Relaxed structures: TiSn3SSe7

In TiSn3SSe7, every Sn atom was replaced by Zr or Hf. Each began in the structure of TiSn3SSe7, and the atoms and the lattice relaxed within its symmetry.

TiSn3SSe7 (P3m1), relaxed in LDA (VASP):
{"group": "P3m1", "cell": {"a": 3.711, "c": 23.303}, "sites": [["S", "1a", 0, 0, 0.4258], ["Se", "1a", 0, 0, 0.1923], ["Se", "1a", 0, 0, 0.6789], ["Se", "1a", 0, 0, 0.9385], ["Se", "1c", "2/3", "1/3", 0.0772], ["Se", "1c", "2/3", "1/3", 0.3144], ["Se", "1c", "2/3", "1/3", 0.5573], ["Se", "1c", "2/3", "1/3", 0.8176], ["Sn", "1b", "1/3", "2/3", 0.0079], ["Sn", "1b", "1/3", "2/3", 0.4883], ["Sn", "1b", "1/3", "2/3", 0.7483], ["Ti", "1b", "1/3", "2/3", 0.2535]]}

TiSn3SSe7 (P3m1), relaxed in vdW-DF-cx (SIESTA):
{"group": "P3m1", "cell": {"a": 3.784, "c": 23.971}, "sites": [["S", "1a", 0, 0, 0.4277], ["Se", "1a", 0, 0, 0.1936], ["Se", "1a", 0, 0, 0.6797], ["Se", "1a", 0, 0, 0.9378], ["Se", "1c", "2/3", "1/3", 0.0748], ["Se", "1c", "2/3", "1/3", 0.3142], ["Se", "1c", "2/3", "1/3", 0.5576], ["Se", "1c", "2/3", "1/3", 0.8167], ["Sn", "1b", "1/3", "2/3", 0.0063], ["Sn", "1b", "1/3", "2/3", 0.4895], ["Sn", "1b", "1/3", "2/3", 0.7482], ["Ti", "1b", "1/3", "2/3", 0.2539]]}

TiZr3SSe7 (P3m1), relaxed in r2SCAN+D3(BJ) (our DFT code):
{"group": "P3m1", "cell": {"a": 3.717, "c": 24.351}, "sites": [["S", "1a", 0, 0, 0.4347], ["Se", "1a", 0, 0, 0.1931], ["Se", "1a", 0, 0, 0.683], ["Se", "1a", 0, 0, 0.9384], ["Se", "1c", "2/3", "1/3", 0.0696], ["Se", "1c", "2/3", "1/3", 0.3118], ["Se", "1c", "2/3", "1/3", 0.5585], ["Se", "1c", "2/3", "1/3", 0.8142], ["Ti", "1b", "1/3", "2/3", 0.2524], ["Zr", "1b", "1/3", "2/3", 0.004], ["Zr", "1b", "1/3", "2/3", 0.4919], ["Zr", "1b", "1/3", "2/3", 0.7486]]}

TiZr3SSe7 (P3m1), relaxed in rVV10 (our DFT code):
{"group": "P3m1", "cell": {"a": 3.754, "c": 24.394}, "sites": [["S", "1a", 0, 0, 0.4341], ["Se", "1a", 0, 0, 0.192], ["Se", "1a", 0, 0, 0.6817], ["Se", "1a", 0, 0, 0.9371], ["Se", "1c", "2/3", "1/3", 0.0706], ["Se", "1c", "2/3", "1/3", 0.3131], ["Se", "1c", "2/3", "1/3", 0.5596], ["Se", "1c", "2/3", "1/3", 0.8152], ["Ti", "1b", "1/3", "2/3", 0.2526], ["Zr", "1b", "1/3", "2/3", 0.0039], ["Zr", "1b", "1/3", "2/3", 0.4917], ["Zr", "1b", "1/3", "2/3", 0.7484]]}

TiZr3SSe7 (P3m1), relaxed in HSE06+D3(BJ) (VASP):
{"group": "P3m1", "cell": {"a": 3.657, "c": 23.499}, "sites": [["S", "1a", 0, 0, 0.4325], ["Se", "1a", 0, 0, 0.1908], ["Se", "1a", 0, 0, 0.6804], ["Se", "1a", 0, 0, 0.9355], ["Se", "1c", "2/3", "1/3", 0.0719], ["Se", "1c", "2/3", "1/3", 0.3138], ["Se", "1c", "2/3", "1/3", 0.5614], ["Se", "1c", "2/3", "1/3", 0.8168], ["Ti", "1b", "1/3", "2/3", 0.2523], ["Zr", "1b", "1/3", "2/3", 0.0037], ["Zr", "1b", "1/3", "2/3", 0.4923], ["Zr", "1b", "1/3", "2/3", 0.7486]]}

TiZr3SSe7 (P3m1), relaxed in vdW-DF-cx (SIESTA):
{"group": "P3m1", "cell": {"a": 3.692, "c": 24.124}, "sites": [["S", "1a", 0, 0, 0.4334], ["Se", "1a", 0, 0, 0.1911], ["Se", "1a", 0, 0, 0.6807], ["Se", "1a", 0, 0, 0.9364], ["Se", "1c", "2/3", "1/3", 0.0712], ["Se", "1c", "2/3", "1/3", 0.3145], ["Se", "1c", "2/3", "1/3", 0.5604], ["Se", "1c", "2/3", "1/3", 0.8155], ["Ti", "1b", "1/3", "2/3", 0.2529], ["Zr", "1b", "1/3", "2/3", 0.0038], ["Zr", "1b", "1/3", "2/3", 0.492], ["Zr", "1b", "1/3", "2/3", 0.7481]]}

TiHf3SSe7 (P3m1), relaxed in rVV10 (our DFT code):
{"group": "P3m1", "cell": {"a": 3.732, "c": 24.501}, "sites": [["Hf", "1b", "1/3", "2/3", 0.0036], ["Hf", "1b", "1/3", "2/3", 0.492], ["Hf", "1b", "1/3", "2/3", 0.7484], ["S", "1a", 0, 0, 0.4349], ["Se", "1a", 0, 0, 0.1919], ["Se", "1a", 0, 0, 0.6825], ["Se", "1a", 0, 0, 0.9377], ["Se", "1c", "2/3", "1/3", 0.0696], ["Se", "1c", "2/3", "1/3", 0.3133], ["Se", "1c", "2/3", "1/3", 0.559], ["Se", "1c", "2/3", "1/3", 0.8143], ["Ti", "1b", "1/3", "2/3", 0.2526]]}

TiHf3SSe7 (P3m1), relaxed in LDA (VASP):
{"group": "P3m1", "cell": {"a": 3.6, "c": 23.565}, "sites": [["Hf", "1b", "1/3", "2/3", 0.004], ["Hf", "1b", "1/3", "2/3", 0.4921], ["Hf", "1b", "1/3", "2/3", 0.7487], ["S", "1a", 0, 0, 0.4326], ["Se", "1a", 0, 0, 0.1894], ["Se", "1a", 0, 0, 0.6807], ["Se", "1a", 0, 0, 0.936], ["Se", "1c", "2/3", "1/3", 0.072], ["Se", "1c", "2/3", "1/3", 0.3145], ["Se", "1c", "2/3", "1/3", 0.5611], ["Se", "1c", "2/3", "1/3", 0.8168], ["Ti", "1b", "1/3", "2/3", 0.2521]]}

TiHf3SSe7 (P3m1), relaxed in HSE06+D3(BJ) (VASP):
{"group": "P3m1", "cell": {"a": 3.632, "c": 23.525}, "sites": [["Hf", "1b", "1/3", "2/3", 0.0038], ["Hf", "1b", "1/3", "2/3", 0.4923], ["Hf", "1b", "1/3", "2/3", 0.7486], ["S", "1a", 0, 0, 0.433], ["Se", "1a", 0, 0, 0.1905], ["Se", "1a", 0, 0, 0.6812], ["Se", "1a", 0, 0, 0.9363], ["Se", "1c", "2/3", "1/3", 0.0713], ["Se", "1c", "2/3", "1/3", 0.314], ["Se", "1c", "2/3", "1/3", 0.5606], ["Se", "1c", "2/3", "1/3", 0.8161], ["Ti", "1b", "1/3", "2/3", 0.2523]]}

TiHf3SSe7 (P3m1), relaxed in vdW-DF-cx (SIESTA):
{"group": "P3m1", "cell": {"a": 3.674, "c": 24.167}, "sites": [["Hf", "1b", "1/3", "2/3", 0.0034], ["Hf", "1b", "1/3", "2/3", 0.4924], ["Hf", "1b", "1/3", "2/3", 0.7485], ["S", "1a", 0, 0, 0.4345], ["Se", "1a", 0, 0, 0.1905], ["Se", "1a", 0, 0, 0.6821], ["Se", "1a", 0, 0, 0.9369], ["Se", "1c", "2/3", "1/3", 0.0699], ["Se", "1c", "2/3", "1/3", 0.3144], ["Se", "1c", "2/3", "1/3", 0.5599], ["Se", "1c", "2/3", "1/3", 0.8151], ["Ti", "1b", "1/3", "2/3", 0.2524]]}
